Trigonal Mg3Pd4Zn2 from first principles

Mg3Pd4Zn2 was modelled from Mg3Pd4Al2 (P-3m1) by replacing Al by Zn.

How was it computed?
The DFT code relaxed the cell in r2SCAN, with the DFT code's soft PAW datasets, plane waves to 500 eV, Gaussian smearing of 0.1 eV. A copy was also relaxed with PBEsol.

Computing times, on virtual CPUs of a shared AMD EPYC server
Method | k-points | One run
r2SCAN | 9×9×4 | 54 s on 1 CPU
PBEsol | 9×9×4 | 34 s on 1 CPU
r2SCAN+SOC | 9×9×4 | 63 s on 2 CPUs
HSE06 | 9×9×4 | 40 s on 8 CPUs
One run is the wall time to compute the 9-atom cell from scratch, at fixed geometry with those k-points, plus any analysis of its bands, orbitals and charges, which differs between methods.

The resistivity is only the part that phonons cause in a perfect, ordered crystal, by the Boltzmann equation with harmonic phonons and no thermal expansion. In tests, half of 74 compounds measured 1.1 to 2 times r2SCAN's value, or 1.2 to 2.1 times PBEsol's, in part from their defects. A quarter measured more, carbides often several times as much, and a few about a third less than was computed. The mean over directions is the inverse of the mean conductivity, and is near a polycrystal's value.

Where are the atoms?
The crystal is trigonal (P-3m1). Its primitive cell in POSCAR format:
Mg3Pd4Zn2
1.0
4.3748 0 0
-2.1874 3.7887 0
0 0 8.256
Mg Zn Pd
3 2 4
Direct
0 0 0
0.3333 0.6667 0.4252
0.6667 0.3333 0.5748
0.3333 0.6667 0.7857
0.6667 0.3333 0.2143
0 0 0.3237
0 0 0.6763
0.3333 0.6667 0.1068
0.6667 0.3333 0.8932

What is known of its stability?
At 0 K, r2SCAN finds no imaginary vibration in a supercell of 288 atoms.

What does the calculation predict?
Formation energy (eV/atom): r2SCAN gives −0.594, PBEsol gives −0.576
Volume per atom (Å³): r2SCAN gives 15.20, PBEsol gives 15.00
Resistivity from phonons at 300 K (mean over directions), in μΩ cm: r2SCAN gives 9.06, PBEsol gives 9.14
Bulk modulus (GPa): PBEsol gives 112

It has no band gap in r2SCAN. It has none in HSE06 either.